Relaxed structures: Pb5SnSe6

Films of Pb5SnSe6 with (010) faces were cut to different thicknesses. Each has the bulk's composition, and bare surfaces. Indices refer to the conventional cell of the ordered crystal (C2/m). On the cubic axes of the simpler crystal in which Sn and Pb aren't told apart, (010) is of the type {110}. The in-plane lattice was held at the bulk's, and all atoms relaxed.

Pb5SnSe6 (C2/m), relaxed in PBEsol (GPAW):
{"group": "C2/m", "cell": {"a": 7.425, "b": 12.864, "c": 7.427, "beta": 109.49}, "sites": [["Pb", "2d", 0, 0.5, 0.5], ["Pb", "4g", 0, 0.334, 0], ["Pb", "4h", 0, 0.1687, 0.5], ["Se", "4i", 0.2446, 0, 0.751], ["Se", "8j", 0.2457, 0.164, 0.2461], ["Sn", "2a", 0, 0, 0]]}

The (010) surface of Pb5SnSe6 (C2/m), 6.4 Å film, relaxed in PBEsol (GPAW):
12
Lattice="7.4271 -0.0006 0 -2.4763 7.0007 0 0 0 17.3446" pbc="T T F"
Pb 0 0 6.631
Pb 2.475 3.5 6.631
Se 5.02 1.847 6.686
Se -0.07 5.153 6.686
Pb 3.714 0 8.672
Se 1.213 1.767 8.672
Sn -1.238 3.5 8.672
Se 3.737 5.233 8.672
Pb 0 0 10.714
Se 5.02 1.847 10.658
Pb 2.475 3.5 10.714
Se -0.07 5.153 10.658

The (010) surface of Pb5SnSe6 (C2/m), 12.9 Å film, relaxed in PBEsol (GPAW):
24
Lattice="7.4271 -0.0006 0 -2.4763 7.0007 0 0 0 23.7861" pbc="T T F"
Pb 0 0 6.614
Se 4.991 1.81 6.569
Pb 2.475 3.5 6.622
Se -0.04 5.19 6.569
Pb 3.714 0 8.446
Sn -1.238 3.5 8.415
Se 1.214 1.76 8.494
Se 3.737 5.24 8.494
Se 4.951 1.743 10.866
Se -0.001 5.257 10.866
Pb 0 0 10.967
Pb 2.475 3.5 10.965
Pb 3.714 0 12.821
Pb -1.238 3.5 12.819
Se 1.238 1.757 12.92
Se 3.713 5.243 12.92
Se 4.975 1.739 15.292
Pb 2.475 3.5 15.34
Se -0.024 5.261 15.292
Sn 0 0 15.371
Pb 3.714 0 17.164
Se 1.198 1.69 17.217
Pb -1.238 3.5 17.172
Se 3.753 5.31 17.217

The (010) surface of Pb5SnSe6 (C2/m), 19.3 Å film, relaxed in PBEsol (GPAW):
36
Lattice="7.4271 -0.0006 0 -2.4763 7.0007 0 0 0 30.2276" pbc="T T F"
Pb 0 0 6.649
Se 4.998 1.814 6.61
Pb 2.475 3.5 6.645
Se -0.047 5.186 6.61
Pb 3.714 0 8.518
Sn -1.238 3.5 8.489
Se 1.217 1.77 8.555
Se 3.734 5.23 8.555
Se 4.951 1.757 10.829
Se 0 5.243 10.829
Pb 0 0 10.891
Pb 2.475 3.5 10.913
Pb 3.714 0 12.902
Pb -1.238 3.5 12.93
Se 1.222 1.728 12.979
Se 3.729 5.272 12.979
Sn 0 0 15.114
Se 4.985 1.721 15.114
Pb 2.475 3.5 15.114
Se -0.034 5.279 15.114
Se 1.222 1.728 17.249
Se 3.729 5.272 17.249
Pb 3.714 0 17.326
Pb -1.238 3.5 17.297
Pb 0 0 19.336
Pb 2.475 3.5 19.314
Se 4.951 1.757 19.398
Se 0 5.243 19.398
Pb 3.714 0 21.71
Se 1.217 1.77 21.672
Sn -1.238 3.5 21.738
Se 3.734 5.23 21.672
Pb 0 0 23.579
Se 4.998 1.814 23.618
Pb 2.475 3.5 23.583
Se -0.047 5.186 23.618
